Magnetic moments of Gd2La2Ni3O10 (I4/mmm)

The starting structure is that of La4Ni3O10 (I4/mmm), with the La on one of its sites replaced by Gd.

VASP relaxed the atoms and the lattice in PBE+U, with PBE PAW potentials (O, Ni_pv, La, Gd), a 520 eV cutoff, Gaussian smearing of 0.05 eV, U = 6.2 eV on Ni d, U = 6 eV on Gd f and 6×6×6 k-points along the computed cell's own vectors. The spins are collinear and spin–orbit coupling is left out, so no moment has an orbital part. An atom's moment is the part within a sphere round it, so the atoms' moments needn't add up to the cell's. In a test, such moments on V to Ni lay typically 0.2 to 0.4 μB from measured ordered moments. In a test, a search of spin orders like the one below ended with antiparallel spins for three in four known antiferromagnets, and with parallel ones for seven in eight ferromagnets.

Computing times, on virtual CPUs of a shared server
Method | k-points | Work | Runs | Total CPU time
PBE+U (VASP) | 6×6×6 | 1 cell of 17 atoms, relaxed | 10 | 45 h
A total includes any relaxation, mostly from another method's geometry, and further runs for band edges, spin states, other properties or references, whose cells and meshes can differ.

A machine-learned potential finds that the relaxed structure, once disturbed, distorts and gains about 42 meV per atom or more. The PBE+U formation energy is against the pure elements, each relaxed by the same method but with no U on Ni. It includes the fitted corrections of Wang et al. (2021) that the Materials Project uses: −0.687 eV for each O and −2.541 eV for each Ni. In a test on known compounds, such values lay typically 0.05 eV per atom from measured enthalpies, and over 0.18 in one case of ten. It doesn't show whether the crystal is stable against other compounds.

The crystal is tetragonal, I4/mmm (No. 139), with a = 3.834 Å, c = 27.722 Å. These and the sites are of the conventional cell, and the computed one has 17 atoms.

Element | Site | Position | Spin moment in PBE+U (μB)
O | 4e | 0, 0, 0.2168 | 0.03
O | 8g | 0, 1/2, 0.1371 | −0.05
O | 4e | 0, 0, 0.0678 | −0.10
O | 4c | 0, 1/2, 0 | −0.08
Ni | 4e | 0, 0, 0.1390 | 1.56
Ni | 2a | 0, 0, 0 | 1.32
La | 4e | 0, 0, 0.3025 | 0.01
Gd | 4e | 0, 0, 0.4342 | 6.85

Property | Method and value
Net spin moment of the 17-atom cell | PBE+U gives 18.00 μB
Formation energy | PBE+U gives −2.620 eV/atom
Volume | PBE+U gives 11.99 Å³ per atom

In PBE+U the state given has parallel spins, and no gap or one of under 0.1 eV. Its spins started with sizes of 3 μB on Ni and 7 μB on Gd. The crystal was first relaxed from a start with parallel spins, and two other patterns of signs were then tried at that geometry. The first state is the one given. The nearest other had antiparallel spins that don't cancel, with a net moment of 10.00 μB for this cell, and lay within 1 meV per atom of Gd or Ni of it, above or below. So small a difference leaves the true order open. The relaxation kept the symmetry of the atoms and their starting spins. Any distortions of under 0.02 Å were then averaged out.